Relaxed structures: KAlSiO4

In KAlSiO4, one Si atom in 6 was replaced by Fe, In or Sb. All runs used one cell of 42 atoms, in which the atoms and the lattice relaxed.

Fe substituting for Si in KAlSiO4 (P63), 1 in 6, spin-polarized, relaxed in r2SCAN (VASP):
{"group": "P3", "cell": {"a": 8.943, "c": 8.867}, "sites": [["Al", "1a", 0, 0, 0.5509], ["Al", "1b", "1/3", "2/3", 0.5349], ["Al", "1c", "2/3", "1/3", 0.5549], ["Al", "3d", 0.3313, 0.009, 0.053], ["Fe", "1b", "1/3", "2/3", 0.9344], ["K", "3d", 0.0035, 0.6665, 0.7425], ["K", "3d", 0.0038, 0.6659, 0.2441], ["O", "1a", 0, 0, 0.7466], ["O", "1b", "1/3", "2/3", 0.7317], ["O", "1c", "2/3", "1/3", 0.7505], ["O", "3d", 0.0763, 0.2121, 0.4911], ["O", "3d", 0.1216, 0.5299, 0.4758], ["O", "3d", 0.1985, 0.0858, 0.9872], ["O", "3d", 0.2088, 0.4503, 0.9994], ["O", "3d", 0.3322, 0.0163, 0.2483], ["O", "3d", 0.4545, 0.1974, 0.4965], ["O", "3d", 0.5433, 0.1361, 0.9907], ["Si", "1a", 0, 0, 0.9291], ["Si", "1c", "2/3", "1/3", 0.9329], ["Si", "3d", 0.3326, 0.0041, 0.4307]]}

Fe substituting for Si in KAlSiO4 (P63), 1 in 6, spin-polarized, relaxed in PBEsol (VASP):
{"group": "P3", "cell": {"a": 8.951, "c": 8.89}, "sites": [["Al", "1a", 0, 0, 0.5501], ["Al", "1b", "1/3", "2/3", 0.5352], ["Al", "1c", "2/3", "1/3", 0.5546], ["Al", "3d", 0.3315, 0.0089, 0.0525], ["Fe", "1b", "1/3", "2/3", 0.9348], ["K", "3d", 0.004, 0.6665, 0.7437], ["K", "3d", 0.004, 0.6659, 0.2444], ["O", "1a", 0, 0, 0.746], ["O", "1b", "1/3", "2/3", 0.7326], ["O", "1c", "2/3", "1/3", 0.7503], ["O", "3d", 0.0789, 0.2134, 0.4909], ["O", "3d", 0.1206, 0.5312, 0.4757], ["O", "3d", 0.1996, 0.0876, 0.9868], ["O", "3d", 0.2098, 0.4511, 0.9991], ["O", "3d", 0.3321, 0.0165, 0.248], ["O", "3d", 0.4533, 0.1984, 0.4967], ["O", "3d", 0.5446, 0.1349, 0.9908], ["Si", "1a", 0, 0, 0.9288], ["Si", "1c", "2/3", "1/3", 0.933], ["Si", "3d", 0.3326, 0.004, 0.4307]]}

In substituting for Si in KAlSiO4 (P63), 1 in 6, spin-polarized, relaxed in r2SCAN (VASP):
{"group": "P3", "cell": {"a": 9.07, "c": 8.904}, "sites": [["Al", "1a", 0, 0, 0.5514], ["Al", "1b", "1/3", "2/3", 0.5227], ["Al", "1c", "2/3", "1/3", 0.5597], ["Al", "3d", 0.3255, 0.0188, 0.0545], ["In", "1b", "1/3", "2/3", 0.9427], ["K", "3d", 0.0026, 0.6692, 0.7445], ["K", "3d", 0.0083, 0.6644, 0.2412], ["O", "1a", 0, 0, 0.7466], ["O", "1b", "1/3", "2/3", 0.7156], ["O", "1c", "2/3", "1/3", 0.7542], ["O", "3d", 0.0707, 0.209, 0.4932], ["O", "3d", 0.1269, 0.5249, 0.4589], ["O", "3d", 0.1945, 0.4228, 0.0078], ["O", "3d", 0.1967, 0.096, 0.9858], ["O", "3d", 0.3308, 0.0342, 0.2498], ["O", "3d", 0.458, 0.1915, 0.5039], ["O", "3d", 0.5361, 0.1406, 0.9928], ["Si", "1a", 0, 0, 0.9287], ["Si", "1c", "2/3", "1/3", 0.9359], ["Si", "3d", 0.331, 0.0069, 0.4297]]}

In substituting for Si in KAlSiO4 (P63), 1 in 6, spin-polarized, relaxed in PBEsol (VASP):
{"group": "P3", "cell": {"a": 9.086, "c": 8.916}, "sites": [["Al", "1a", 0, 0, 0.5228], ["Al", "1b", "1/3", "2/3", 0.5596], ["Al", "1c", "2/3", "1/3", 0.5503], ["Al", "3d", 0.3593, 0.0084, 0.0538], ["In", "1a", 0, 0, 0.9438], ["K", "3d", 0.002, 0.6771, 0.2398], ["K", "3d", 0.3335, 0.3287, 0.7471], ["O", "1a", 0, 0, 0.7164], ["O", "1b", "1/3", "2/3", 0.7546], ["O", "1c", "2/3", "1/3", 0.7459], ["O", "3d", 0.0666, 0.2072, 0.4582], ["O", "3d", 0.1237, 0.5254, 0.5049], ["O", "3d", 0.2036, 0.4728, 0.9935], ["O", "3d", 0.2443, 0.107, 0.0069], ["O", "3d", 0.3715, 0.0023, 0.2495], ["O", "3d", 0.4565, 0.1961, 0.4929], ["O", "3d", 0.5665, 0.1357, 0.9853], ["Si", "1b", "1/3", "2/3", 0.9369], ["Si", "1c", "2/3", "1/3", 0.9286], ["Si", "3d", 0.3424, 0.0022, 0.4297]]}

Sb substituting for Si in KAlSiO4 (P63), 1 in 6, spin-polarized, relaxed in r2SCAN (VASP):
{"group": "P3", "cell": {"a": 9.072, "c": 8.735}, "sites": [["Al", "1a", 0, 0, 0.548], ["Al", "1b", "1/3", "2/3", 0.5483], ["Al", "1c", "2/3", "1/3", 0.5534], ["Al", "3d", 0.3564, 0.0075, 0.0494], ["K", "3d", 0.0003, 0.6645, 0.7372], ["K", "3d", 0.0011, 0.6694, 0.2473], ["O", "1a", 0, 0, 0.7457], ["O", "1b", "1/3", "2/3", 0.7469], ["O", "1c", "2/3", "1/3", 0.7521], ["O", "3d", 0.0699, 0.2085, 0.4866], ["O", "3d", 0.1248, 0.5276, 0.4884], ["O", "3d", 0.2036, 0.4745, 0.9915], ["O", "3d", 0.2474, 0.1018, 0.9674], ["O", "3d", 0.3367, 0.0055, 0.2468], ["O", "3d", 0.458, 0.1942, 0.4937], ["O", "3d", 0.5685, 0.4314, 0.998], ["Sb", "1a", 0, 0, 0.9641], ["Si", "1b", "1/3", "2/3", 0.9322], ["Si", "1c", "2/3", "1/3", 0.9375], ["Si", "3d", 0.3342, 0.0013, 0.4322]]}

Sb substituting for Si in KAlSiO4 (P63), 1 in 6, spin-polarized, relaxed in PBEsol (VASP):
{"group": "P3", "cell": {"a": 9.084, "c": 8.772}, "sites": [["Al", "1a", 0, 0, 0.5531], ["Al", "1b", "1/3", "2/3", 0.5468], ["Al", "1c", "2/3", "1/3", 0.5482], ["Al", "3d", 0.3259, 0.0154, 0.0492], ["K", "3d", 0.0018, 0.6665, 0.2477], ["K", "3d", 0.3328, 0.3306, 0.7382], ["O", "1a", 0, 0, 0.7518], ["O", "1b", "1/3", "2/3", 0.7446], ["O", "1c", "2/3", "1/3", 0.7467], ["O", "3d", 0.0015, 0.3296, 0.2467], ["O", "3d", 0.0717, 0.2098, 0.4937], ["O", "3d", 0.1237, 0.5293, 0.4859], ["O", "3d", 0.1895, 0.4177, 0.9686], ["O", "3d", 0.1971, 0.0997, 0.9978], ["O", "3d", 0.457, 0.1955, 0.4887], ["O", "3d", 0.5378, 0.1399, 0.9913], ["Sb", "1b", "1/3", "2/3", 0.9631], ["Si", "1a", 0, 0, 0.9374], ["Si", "1c", "2/3", "1/3", 0.9321], ["Si", "3d", 0.0002, 0.3324, 0.4322]]}
